Relaxed structures: PdNiGeSi

Films of PdNiGeSi with (010) faces were cut to different thicknesses. Each has the bulk's composition, and bare surfaces. Indices refer to the conventional cell of the ordered crystal (Pmc21). The in-plane lattice was held at the bulk's, and all atoms relaxed.

PdNiGeSi (Pmc21), relaxed in r2SCAN (VASP):
{"group": "Pmc2_1", "cell": {"a": 3.412, "b": 5.968, "c": 5.499}, "sites": [["Ge", "2a", 0, 0.3482, 0.1829], ["Ni", "2b", 0.5, 0.4424, 0.4944], ["Pd", "2a", 0, 0.0614, 0.5051], ["Si", "2b", 0.5, 0.1933, 0.8175]]}

The (010) surface of PdNiGeSi (Pmc21), 5.9 Å film, relaxed in r2SCAN (VASP):
8
Lattice="5.4986 0 0 0 3.4126 0 0 0 18.1769" pbc="T T F"
Pd 2.992 0 6.692
Si 4.46 1.706 7.325
Ge 0.902 0 8.01
Ni 2.643 1.706 8.753
Ni 5.392 1.706 9.424
Ge 3.651 0 10.167
Si 1.711 1.706 10.852
Pd 0.243 0 11.485

The (010) surface of PdNiGeSi (Pmc21), 5.9 Å film, relaxed in PBEsol (VASP):
8
Lattice="5.4886 0 0 0 3.3965 0 0 0 18.1769" pbc="T T F"
Pd 2.984 0 6.709
Si 4.457 1.698 7.329
Ge 0.908 0 8.033
Ni 2.628 1.698 8.741
Ni 5.372 1.698 9.436
Ge 3.653 0 10.144
Si 1.713 1.698 10.848
Pd 0.24 0 11.468

The (010) surface of PdNiGeSi (Pmc21), 11.8 Å film, relaxed in r2SCAN (VASP):
16
Lattice="5.4986 0 0 0 3.4126 0 0 0 24.0991" pbc="T T F"
Pd 3.01 0 6.673
Si 4.487 1.706 7.296
Ge 0.916 0 7.97
Ni 2.644 1.706 8.742
Ni 5.471 1.706 9.415
Ge 3.742 0 9.958
Si 1.722 1.706 10.892
Pd 0.002 0 11.692
Pd 2.752 0 12.407
Si 4.471 1.706 13.207
Ge 0.993 0 14.141
Ni 2.722 1.706 14.684
Ni 5.393 1.706 15.357
Ge 3.665 0 16.129
Si 1.738 1.706 16.803
Pd 0.261 0 17.426

The (010) surface of PdNiGeSi (Pmc21), 11.8 Å film, relaxed in PBEsol (VASP):
16
Lattice="5.4886 0 0 0 3.3965 0 0 0 24.0991" pbc="T T F"
Pd 3.002 0 6.719
Si 4.478 1.698 7.335
Ge 0.922 0 8.02
Ni 2.62 1.698 8.757
Ni 5.455 1.698 9.457
Ge 3.737 0 9.964
Si 1.725 1.698 10.917
Pd 0.014 0 11.686
Pd 2.758 0 12.413
Si 4.47 1.698 13.182
Ge 0.993 0 14.135
Ni 2.711 1.698 14.642
Ni 5.365 1.698 15.342
Ge 3.666 0 16.079
Si 1.734 1.698 16.764
Pd 0.258 0 17.38

The (010) surface of PdNiGeSi (Pmc21), 17.8 Å film, relaxed in r2SCAN (VASP):
24
Lattice="5.4986 0 0 0 3.4126 0 0 0 30.0213" pbc="T T F"
Pd 3.013 0 6.656
Si 4.49 1.706 7.278
Ge 0.924 0 7.961
Ni 2.644 1.706 8.721
Ni 5.477 1.706 9.395
Ge 3.751 0 9.928
Si 1.732 1.706 10.875
Pd 0.013 0 11.66
Pd 2.767 0 12.389
Si 4.482 1.706 13.178
Ge 0.992 0 14.097
Ni 2.707 1.706 14.665
Ni 5.457 1.706 15.357
Ge 3.741 0 15.924
Si 1.732 1.706 16.843
Pd 0.017 0 17.632
Pd 2.762 0 18.361
Si 4.482 1.706 19.147
Ge 1.002 0 20.093
Ni 2.728 1.706 20.627
Ni 5.393 1.706 21.3
Ge 3.674 0 22.06
Si 1.74 1.706 22.744
Pd 0.264 0 23.366

The (010) surface of PdNiGeSi (Pmc21), 17.8 Å film, relaxed in PBEsol (VASP):
24
Lattice="5.4886 0 0 0 3.3965 0 0 0 30.0213" pbc="T T F"
Pd 3.007 0 6.709
Si 4.481 1.698 7.33
Ge 0.928 0 8.016
Ni 2.623 1.698 8.752
Ni 5.463 1.698 9.447
Ge 3.745 0 9.953
Si 1.733 1.698 10.914
Pd 0.021 0 11.676
Pd 2.77 0 12.414
Si 4.477 1.698 13.181
Ge 0.99 0 14.113
Ni 2.693 1.698 14.654
Ni 5.438 1.698 15.367
Ge 3.734 0 15.909
Si 1.732 1.698 16.84
Pd 0.026 0 17.607
Pd 2.765 0 18.345
Si 4.478 1.698 19.107
Ge 1.001 0 20.069
Ni 2.719 1.698 20.574
Ni 5.368 1.698 21.27
Ge 3.672 0 22.005
Si 1.737 1.698 22.692
Pd 0.262 0 23.312
